Relaxed structures: TaTi3Si4

The amount of As in TaTi3Si4 was varied, by putting it in place of one Si atom (site 2 of 2) in cells of 32, 16 and 8 atoms. In each cell the atoms and the lattice relaxed.

As substituting for Si (site 2 of 2) in TaTi3Si4 (Pmmm), 6.25% As, relaxed in PBEsol (VASP):
{"group": "Fmm2", "cell": {"a": 8.861, "b": 14.211, "c": 14.926}, "sites": [["As", "4a", 0, 0, 0.7235], ["Si", "4a", 0, 0, 0.226], ["Si", "4a", 0, 0, 0.4776], ["Si", "4a", 0, 0, 0.9711], ["Si", "8c", 0, 0.2474, 0.2249], ["Si", "8c", 0, 0.2492, 0.9741], ["Si", "16e", 0.2223, 0.1256, 0.2273], ["Si", "16e", 0.2473, 0.1251, 0.9722], ["Ta", "8b", 0.25, 0.25, 0.1009], ["Ta", "8d", 0.2493, 0, 0.101], ["Ti", "8b", 0.25, 0.25, 0.3485], ["Ti", "8c", 0, 0.1233, 0.0956], ["Ti", "8c", 0, 0.1241, 0.3544], ["Ti", "8c", 0, 0.1259, 0.8483], ["Ti", "8c", 0, 0.1271, 0.5998], ["Ti", "8d", 0.2491, 0, 0.3485]]}

As substituting for Si (site 2 of 2) in TaTi3Si4 (Pmmm), 12.5% As, relaxed in PBEsol (VASP):
16
Lattice="3.5499 0 4.4812 3.5499 0 -4.4812 -3.5499 7.4353 0" pbc="T T T"
Ti -0.009 7.421 -4.254
Ti 1.775 7.429 -2.05
Si 3.55 1.82 -2.013
Ta 1.775 3.726 -1.974
Si 0 5.616 -2.013
Ti -1.775 7.429 -1.976
As 5.325 1.846 0.227
Si 1.775 1.858 0.227
Ti -0.012 3.733 0.227
Ti 3.562 3.733 0.227
Si -1.775 5.587 0.227
Si 1.775 5.575 0.227
Ti 0.009 7.421 0.227
Ta 1.775 3.726 2.429
Si 3.55 1.82 2.468
Si 0 5.616 2.468

As substituting for Si (site 2 of 2) in TaTi3Si4 (Pmmm), 25% As, relaxed in PBEsol (VASP):
8
Lattice="-3.5514 0 0 0 0 4.5687 0 7.3857 0" pbc="T T T"
As -1.776 1.84 0.232
Ti 0 3.725 0.232
Si -1.776 5.544 0.232
Ti 0 7.357 0.232
Si 0 1.802 2.516
Ta -1.776 3.699 2.516
Si 0 5.581 2.516
Ti -1.776 7.381 2.516
